Relaxed structures: MoCo4Al5

Biaxial strain was applied to MoCo4Al5 in the (100) plane. Positive strain is tensile. Indices refer to the conventional cell of the ordered crystal (P4/mmm). The atoms and the rest of the lattice relaxed, so that the only stress is the imposed one.

MoCo4Al5 (P4/mmm), -1% biaxial strain in the (100) plane, relaxed in r2SCAN (VASP):
{"group": "Pmmm", "cell": {"a": 2.79, "b": 2.847, "c": 14.951}, "sites": [["Al", "1h", 0.5, 0.5, 0.5], ["Al", "2t", 0.5, 0.5, 0.1266], ["Al", "2t", 0.5, 0.5, 0.3123], ["Co", "2q", 0, 0, 0.2177], ["Co", "2q", 0, 0, 0.4063], ["Mo", "1a", 0, 0, 0]]}

MoCo4Al5 (P4/mmm), -1% biaxial strain in the (100) plane, relaxed in PBEsol (VASP):
{"group": "Pmmm", "cell": {"a": 2.788, "b": 2.851, "c": 14.944}, "sites": [["Al", "1h", 0.5, 0.5, 0.5], ["Al", "2t", 0.5, 0.5, 0.1258], ["Al", "2t", 0.5, 0.5, 0.312], ["Co", "2q", 0, 0, 0.2171], ["Co", "2q", 0, 0, 0.406], ["Mo", "1a", 0, 0, 0]]}

MoCo4Al5 (P4/mmm), -2% biaxial strain in the (100) plane, relaxed in r2SCAN (VASP):
{"group": "Pmmm", "cell": {"a": 2.761, "b": 2.879, "c": 14.8}, "sites": [["Al", "1h", 0.5, 0.5, 0.5], ["Al", "2t", 0.5, 0.5, 0.1263], ["Al", "2t", 0.5, 0.5, 0.3121], ["Co", "2q", 0, 0, 0.2175], ["Co", "2q", 0, 0, 0.4062], ["Mo", "1a", 0, 0, 0]]}

MoCo4Al5 (P4/mmm), -2% biaxial strain in the (100) plane, relaxed in PBEsol (VASP):
{"group": "Pmmm", "cell": {"a": 2.759, "b": 2.89, "c": 14.793}, "sites": [["Al", "1h", 0.5, 0.5, 0.5], ["Al", "2t", 0.5, 0.5, 0.1254], ["Al", "2t", 0.5, 0.5, 0.3118], ["Co", "2q", 0, 0, 0.2169], ["Co", "2q", 0, 0, 0.4059], ["Mo", "1a", 0, 0, 0]]}

MoCo4Al5 (P4/mmm), -3% biaxial strain in the (100) plane, relaxed in r2SCAN (VASP):
{"group": "Pmmm", "cell": {"a": 2.733, "b": 2.918, "c": 14.649}, "sites": [["Al", "1h", 0.5, 0.5, 0.5], ["Al", "2t", 0.5, 0.5, 0.126], ["Al", "2t", 0.5, 0.5, 0.312], ["Co", "2q", 0, 0, 0.2171], ["Co", "2q", 0, 0, 0.406], ["Mo", "1a", 0, 0, 0]]}

MoCo4Al5 (P4/mmm), -3% biaxial strain in the (100) plane, relaxed in PBEsol (VASP):
{"group": "Pmmm", "cell": {"a": 2.731, "b": 2.935, "c": 14.642}, "sites": [["Al", "1h", 0.5, 0.5, 0.5], ["Al", "2t", 0.5, 0.5, 0.125], ["Al", "2t", 0.5, 0.5, 0.3116], ["Co", "2q", 0, 0, 0.2166], ["Co", "2q", 0, 0, 0.4057], ["Mo", "1a", 0, 0, 0]]}

MoCo4Al5 (P4/mmm), -3% biaxial strain in the (100) plane, other dimensions held, relaxed in r2SCAN (VASP):
{"group": "Pmmm", "cell": {"a": 2.733, "b": 2.818, "c": 14.649}, "sites": [["Al", "1h", 0.5, 0.5, 0.5], ["Al", "2t", 0.5, 0.5, 0.1261], ["Al", "2t", 0.5, 0.5, 0.3121], ["Co", "2q", 0, 0, 0.2173], ["Co", "2q", 0, 0, 0.4061], ["Mo", "1a", 0, 0, 0]]}

MoCo4Al5 (P4/mmm), -3% biaxial strain in the (100) plane, other dimensions held, relaxed in PBEsol (VASP):
{"group": "Pmmm", "cell": {"a": 2.731, "b": 2.816, "c": 14.642}, "sites": [["Al", "1h", 0.5, 0.5, 0.5], ["Al", "2t", 0.5, 0.5, 0.1254], ["Al", "2t", 0.5, 0.5, 0.3118], ["Co", "2q", 0, 0, 0.2168], ["Co", "2q", 0, 0, 0.4059], ["Mo", "1a", 0, 0, 0]]}
